Relaxed structures: LaYO2H2

In LaYO2H2, every La atom was replaced by Sc or Lu. Each began in the structure of LaYO2H2, and the atoms and the lattice relaxed within its symmetry.

LaYO2H2 (P-4m2), relaxed in r2SCAN (our DFT code):
{"group": "P-4m2", "cell": {"a": 3.858, "c": 11.032}, "sites": [["H", "1b", 0.5, 0.5, 0], ["H", "1c", 0.5, 0.5, 0.5], ["H", "2e", 0, 0, 0.2366], ["La", "2g", 0, 0.5, 0.6331], ["O", "1a", 0, 0, 0], ["O", "1d", 0, 0, 0.5], ["O", "2f", 0.5, 0.5, 0.2338], ["Y", "2g", 0, 0.5, 0.1167]]}

LaYO2H2 (P-4m2), relaxed in PBEsol (our DFT code):
{"group": "P-4m2", "cell": {"a": 3.825, "c": 10.943}, "sites": [["H", "1b", 0.5, 0.5, 0], ["H", "1c", 0.5, 0.5, 0.5], ["H", "2e", 0, 0, 0.2363], ["La", "2g", 0, 0.5, 0.6331], ["O", "1a", 0, 0, 0], ["O", "1d", 0, 0, 0.5], ["O", "2f", 0.5, 0.5, 0.234], ["Y", "2g", 0, 0.5, 0.1167]]}

LaYO2H2 (P-4m2), relaxed in LDA (VASP):
{"group": "P-4m2", "cell": {"a": 3.794, "c": 10.869}, "sites": [["H", "1b", 0.5, 0.5, 0], ["H", "1c", 0.5, 0.5, 0.5], ["H", "2e", 0, 0, 0.2357], ["La", "2g", 0, 0.5, 0.6334], ["O", "1a", 0, 0, 0], ["O", "1d", 0, 0, 0.5], ["O", "2f", 0.5, 0.5, 0.2335], ["Y", "2g", 0, 0.5, 0.1164]]}

LaYO2H2 (P-4m2), relaxed in MS1 (VASP):
{"group": "P-4m2", "cell": {"a": 3.86, "c": 11.028}, "sites": [["H", "1b", 0.5, 0.5, 0], ["H", "1c", 0.5, 0.5, 0.5], ["H", "2e", 0, 0, 0.2368], ["La", "2g", 0, 0.5, 0.6326], ["O", "1a", 0, 0, 0], ["O", "1d", 0, 0, 0.5], ["O", "2f", 0.5, 0.5, 0.2352], ["Y", "2g", 0, 0.5, 0.1173]]}

YScO2H2 (P-4m2), relaxed in PBEsol (our DFT code):
{"group": "P-4m2", "cell": {"a": 3.571, "c": 10.138}, "sites": [["H", "1b", 0.5, 0.5, 0], ["H", "1c", 0.5, 0.5, 0.5], ["H", "2e", 0, 0, 0.261], ["O", "1a", 0, 0, 0], ["O", "1d", 0, 0, 0.5], ["O", "2f", 0.5, 0.5, 0.2673], ["Sc", "2g", 0, 0.5, 0.6169], ["Y", "2g", 0, 0.5, 0.1329]]}

YScO2H2 (P-4m2), relaxed in LDA (VASP):
{"group": "P-4m2", "cell": {"a": 3.543, "c": 10.06}, "sites": [["H", "1b", 0.5, 0.5, 0], ["H", "1c", 0.5, 0.5, 0.5], ["H", "2e", 0, 0, 0.2615], ["O", "1a", 0, 0, 0], ["O", "1d", 0, 0, 0.5], ["O", "2f", 0.5, 0.5, 0.2674], ["Sc", "2g", 0, 0.5, 0.6167], ["Y", "2g", 0, 0.5, 0.133]]}

YScO2H2 (P-4m2), relaxed in MS1 (VASP):
{"group": "P-4m2", "cell": {"a": 3.611, "c": 10.249}, "sites": [["H", "1b", 0.5, 0.5, 0], ["H", "1c", 0.5, 0.5, 0.5], ["H", "2e", 0, 0, 0.2606], ["O", "1a", 0, 0, 0], ["O", "1d", 0, 0, 0.5], ["O", "2f", 0.5, 0.5, 0.2652], ["Sc", "2g", 0, 0.5, 0.6175], ["Y", "2g", 0, 0.5, 0.1322]]}

YLuO2H2 (P-4m2), relaxed in PBEsol (our DFT code):
{"group": "P-4m2", "cell": {"a": 3.66, "c": 10.36}, "sites": [["H", "1b", 0.5, 0.5, 0], ["H", "1c", 0.5, 0.5, 0.5], ["H", "2e", 0, 0, 0.2541], ["Lu", "2g", 0, 0.5, 0.6224], ["O", "1a", 0, 0, 0], ["O", "1d", 0, 0, 0.5], ["O", "2f", 0.5, 0.5, 0.2554], ["Y", "2g", 0, 0.5, 0.1276]]}

YLuO2H2 (P-4m2), relaxed in LDA (VASP):
{"group": "P-4m2", "cell": {"a": 3.632, "c": 10.28}, "sites": [["H", "1b", 0.5, 0.5, 0], ["H", "1c", 0.5, 0.5, 0.5], ["H", "2e", 0, 0, 0.2542], ["Lu", "2g", 0, 0.5, 0.6224], ["O", "1a", 0, 0, 0], ["O", "1d", 0, 0, 0.5], ["O", "2f", 0.5, 0.5, 0.2553], ["Y", "2g", 0, 0.5, 0.1276]]}

YLuO2H2 (P-4m2), relaxed in MS1 (VASP):
{"group": "P-4m2", "cell": {"a": 3.689, "c": 10.444}, "sites": [["H", "1b", 0.5, 0.5, 0], ["H", "1c", 0.5, 0.5, 0.5], ["H", "2e", 0, 0, 0.2547], ["Lu", "2g", 0, 0.5, 0.6225], ["O", "1a", 0, 0, 0], ["O", "1d", 0, 0, 0.5], ["O", "2f", 0.5, 0.5, 0.2551], ["Y", "2g", 0, 0.5, 0.1276]]}

YLuO2H2 (P-4m2), held on the lattice of LaYO2H2, relaxed in r2SCAN (our DFT code):
{"group": "P-4m2", "cell": {"a": 3.858, "c": 11.032}, "sites": [["H", "1b", 0.5, 0.5, 0], ["H", "1c", 0.5, 0.5, 0.5], ["H", "2e", 0, 0, 0.2536], ["Lu", "2g", 0, 0.5, 0.6224], ["O", "1a", 0, 0, 0], ["O", "1d", 0, 0, 0.5], ["O", "2f", 0.5, 0.5, 0.2556], ["Y", "2g", 0, 0.5, 0.1275]]}

YLuO2H2 (P-4m2), held on the lattice of LaYO2H2, relaxed in PBEsol (our DFT code):
{"group": "P-4m2", "cell": {"a": 3.825, "c": 10.943}, "sites": [["H", "1b", 0.5, 0.5, 0], ["H", "1c", 0.5, 0.5, 0.5], ["H", "2e", 0, 0, 0.2536], ["Lu", "2g", 0, 0.5, 0.6226], ["O", "1a", 0, 0, 0], ["O", "1d", 0, 0, 0.5], ["O", "2f", 0.5, 0.5, 0.2551], ["Y", "2g", 0, 0.5, 0.1274]]}

YLuO2H2 (P-4m2), held on the lattice of LaYO2H2, relaxed in LDA (VASP):
{"group": "P-4m2", "cell": {"a": 3.795, "c": 10.869}, "sites": [["H", "1b", 0.5, 0.5, 0], ["H", "1c", 0.5, 0.5, 0.5], ["H", "2e", 0, 0, 0.2538], ["Lu", "2g", 0, 0.5, 0.6225], ["O", "1a", 0, 0, 0], ["O", "1d", 0, 0, 0.5], ["O", "2f", 0.5, 0.5, 0.2552], ["Y", "2g", 0, 0.5, 0.1274]]}

YLuO2H2 (P-4m2), held on the lattice of LaYO2H2, relaxed in MS1 (VASP):
{"group": "P-4m2", "cell": {"a": 3.86, "c": 11.028}, "sites": [["H", "1b", 0.5, 0.5, 0], ["H", "1c", 0.5, 0.5, 0.5], ["H", "2e", 0, 0, 0.2546], ["Lu", "2g", 0, 0.5, 0.6215], ["O", "1a", 0, 0, 0], ["O", "1d", 0, 0, 0.5], ["O", "2f", 0.5, 0.5, 0.2562], ["Y", "2g", 0, 0.5, 0.1279]]}
